Computed properties of MnRu4CuGa2 (P4/mmm)

MnRu4CuGa2 was built from MnRh4CuGa2 (P4/mmm) by replacing Rh by Ru.

Method
VASP relaxed the cell in PBEsol, with PBE PAW potentials (Mn_pv, Cu, Ga_d, Ru_pv), a 500 eV cutoff, Gaussian smearing of 0.1 eV. A copy was also relaxed with the machine-learned potential PET-OMat-S.

Computing times, on virtual CPUs of a shared Intel Xeon server
Method | k-points | One run
PBEsol (VASP) | 9×9×7 | not given
SCAN (VASP) | 9×9×7 | not given
PET-OMat-S | n/a | under 1 s on 1 CPU
PBEsol+DMFT (w2dynamics) | 8×8×6 | 17 min on 8 CPUs
One run is the wall time to compute the 8-atom cell from scratch, at fixed geometry with those k-points, plus any analysis of its bands, orbitals and charges, which differs between methods. DMFT's k-points and times are for primitive cells, which can have fewer atoms, and one run covers its bands and all the iterations of its loop.

In a related crystal, the magnetocrystalline anisotropy (positive for an easy axis) still moved with levels on about a quarter more k-points along each axis than its usual fine mesh. The formation energy's elemental references include antiferromagnetic fcc Mn. The anisotropy is the energy with the spins across an axis, as a mean over such directions, less that with them along it. Here that axis is the crystal's main axis of symmetry. It is the spin-orbit part alone, with no dipolar or shape energy, for a perfectly ordered crystal at 0 K, from the magnetic force theorem on a finer k-mesh than the one listed (in the first method, 15×15×11). In tests on 17 metals, PBEsol gave the measured sign for 16, but came within a factor of two for only 10. Bulk MnRu4CuGa2 was computed with parallel spins. At its relaxed geometry under PBEsol, one antiparallel start ends within 15 meV per magnetic atom, so the true order is left open.

Structure
{"space_group": "P4/mmm (No. 123)", "abc_angstrom": [4.186, 4.186, 5.905], "angles": [90, 90, 90], "sites": [["Mn", "1a", 0, 0, 0], ["Cu", "1d", 0.5, 0.5, 0.5], ["Ga", "1b", 0, 0, 0.5], ["Ga", "1c", 0.5, 0.5, 0], ["Ru", "4i", 0, 0.5, 0.2478]]}

Stability
At 0 K, PET-OMat-S finds no imaginary vibration in a supercell of 64 atoms.

Properties
Property | PBEsol | PET-OMat-S
Formation energy (eV/atom) | −0.082 | −0.079
Spin moment per atom (μB) | 0.27 | n/a
Volume per atom (Å³) | 12.94 | 13.45
Magnetocrystalline anisotropy (positive for an easy axis), in meV/atom | 0.035 | n/a

It has no band gap in PBEsol, and the states at the Fermi level are mainly Ru d. Dynamical mean-field theory (PBEsol+DMFT in w2dynamics; U = 9.4 eV and J = 0.98 eV on Cu d; U = 6 eV and J = 0.76 eV on Mn d; U = 4.7 eV and J = 0.62 eV on Ru d) describes the paramagnet at 600 K. Such results depend on U and J. The paramagnet is a metal whose carriers scatter off the localised d electrons of Mn, so no mass enhancement is given. It has unscreened d moments of up to 2.8 μB.